Relaxed structures: Co2Ge

Biaxial strain was applied to Co2Ge in the (010) plane. Positive strain is tensile. The atoms and the rest of the lattice relaxed, so that the only stress is the imposed one.

Co2Ge (Pnma), spin-polarized, relaxed in PBEsol (GPAW):
{"group": "Pnma", "cell": {"a": 4.96, "b": 3.779, "c": 7.148}, "sites": [["Co", "4c", 0.0395, 0.75, 0.7784], ["Co", "4c", 0.1735, 0.75, 0.4357], ["Ge", "4c", 0.2008, 0.75, 0.1056]]}

Co2Ge (Pnma), -2% biaxial strain in the (010) plane, spin-polarized, relaxed in PBEsol (GPAW):
{"group": "Pnma", "cell": {"a": 4.861, "b": 3.853, "c": 7.005}, "sites": [["Co", "4c", 0.0335, 0.75, 0.7771], ["Co", "4c", 0.1778, 0.75, 0.4353], ["Ge", "4c", 0.2001, 0.75, 0.1025]]}

Co2Ge (Pnma), -1% biaxial strain in the (010) plane, spin-polarized, relaxed in PBEsol (GPAW):
{"group": "Pnma", "cell": {"a": 4.911, "b": 3.816, "c": 7.077}, "sites": [["Co", "4c", 0.0364, 0.75, 0.7778], ["Co", "4c", 0.1758, 0.75, 0.4357], ["Ge", "4c", 0.2005, 0.75, 0.1042]]}

Co2Ge (Pnma), +1% biaxial strain in the (010) plane, spin-polarized, relaxed in PBEsol (GPAW):
{"group": "Pnma", "cell": {"a": 5.01, "b": 3.744, "c": 7.22}, "sites": [["Co", "4c", 0.0419, 0.75, 0.7786], ["Co", "4c", 0.1717, 0.75, 0.4359], ["Ge", "4c", 0.2015, 0.75, 0.107]]}

Co2Ge (Pnma), +2% biaxial strain in the (010) plane, spin-polarized, relaxed in PBEsol (GPAW):
{"group": "Pnma", "cell": {"a": 5.059, "b": 3.71, "c": 7.291}, "sites": [["Co", "4c", 0.0445, 0.75, 0.7788], ["Co", "4c", 0.1695, 0.75, 0.4357], ["Ge", "4c", 0.2021, 0.75, 0.1081]]}

Co2Ge (Pnma), +2% biaxial strain in the (010) plane, other dimensions held, spin-polarized, relaxed in PBEsol (GPAW):
{"group": "Pnma", "cell": {"a": 5.059, "b": 3.779, "c": 7.291}, "sites": [["Co", "4c", 0.0403, 0.75, 0.7792], ["Co", "4c", 0.1724, 0.75, 0.4376], ["Ge", "4c", 0.2039, 0.75, 0.1083]]}
